Computed properties of Sc6AsN5 (P31m)

This crystal was derived from AlN (P63mc) by replacing 16.7% of the N by As in an ordered pattern, then replacing Al by Sc.

Method
We optimised the atoms and lattice with plane-wave r2SCAN in our DFT code, keeping the symmetry. For comparison we relaxed it with the hybrid HSE06 (VASP), PBEsol (our DFT code) and the machine-learned potential SevenNet-l3i5.

Computing times, on virtual CPUs of a shared Intel Xeon server
Method | k-points | One run
r2SCAN (our DFT code) | 5×5×5 | 71 s on 1 CPU
PBEsol (our DFT code) | 5×5×5 | 63 s on 1 CPU
LAK (VASP) | 5×5×5 | not given
PBEsol0 (VASP) | 3×3×3 | not given
HSE06 (VASP) | 3×3×3 | not given
SevenNet-l3i5 | n/a | 1.1 s on 1 CPU
One run is the wall time to compute the 12-atom cell from scratch, at fixed geometry with those k-points, plus any analysis of its bands, orbitals and charges, which differs between methods. Semilocal runs correct the energies, forces and stresses of PBEsol0 (VASP) and HSE06 (VASP) for a coarse k-mesh, and a single run's time leaves them out.

The HSE06 k-mesh is coarse, which can put its gap about 0.1 eV off.

Structure
{"space_group": "P31m (No. 157)", "abc_angstrom": [6.364, 6.364, 5.411], "angles": [90, 90, 120], "sites": [["As", "1a", 0, 0, 0.411], ["N", "2b", 0.3333, 0.6667, 0.3895], ["N", "3c", 0, 0.6494, 0.8921], ["Sc", "1a", 0, 0, 0.9192], ["Sc", "2b", 0.3333, 0.6667, 0.0011], ["Sc", "3c", 0, 0.6065, 0.5075]]}

Properties
Property | r2SCAN | HSE06 | PBEsol | SevenNet-l3i5
Band gap (eV) | 2.14 | 2.76 | 1.74 | n/a
Formation energy (eV/atom) | −1.789 | −1.728 | −1.626 | −1.544
Volume per atom (Å³) | 15.82 | 15.85 | 15.44 | 16.01
Mean static permittivity | n/a | n/a | 15.7 | n/a
Bulk modulus (GPa) | 124 | n/a | 118 | 110
Harmonic-mean electron mass (m_e) | 1.043 | 1.012 | 1.107 | n/a
Harmonic-mean hole mass (m_e) | n/a | 0.81 | n/a | n/a
Long-wavelength refractive index | n/a | n/a | 2.82 | n/a
Shear modulus (GPa) | 40 | n/a | 35 | 28

In r2SCAN the gap is nearly direct; the valence edge is mainly As p and N p; the conduction edge is mainly Sc d.

Stability
At 0 K, PBEsol finds no imaginary vibration at the zone centre.